Relaxed structures: BaW6O18

In BaW6O18, every Ba atom was replaced by Ca, Sr or Tl. Each began in the structure of BaW6O18, and the atoms and the lattice relaxed within its symmetry.

TlW6O18 (P6mm), relaxed in PBEsol (VASP):
{"group": "P6mm", "cell": {"a": 7.415, "c": 7.618}, "sites": [["O", "3c", 0, 0.5, 0.5005], ["O", "3c", 0, 0.5, 0.9991], ["O", "6e", 0.2125, 0.4249, 0.748], ["O", "6e", 0.2138, 0.4276, 0.2509], ["Tl", "1a", 0, 0, 0.5692], ["W", "3c", 0, 0.5, 0.2505], ["W", "3c", 0, 0.5, 0.7513]]}
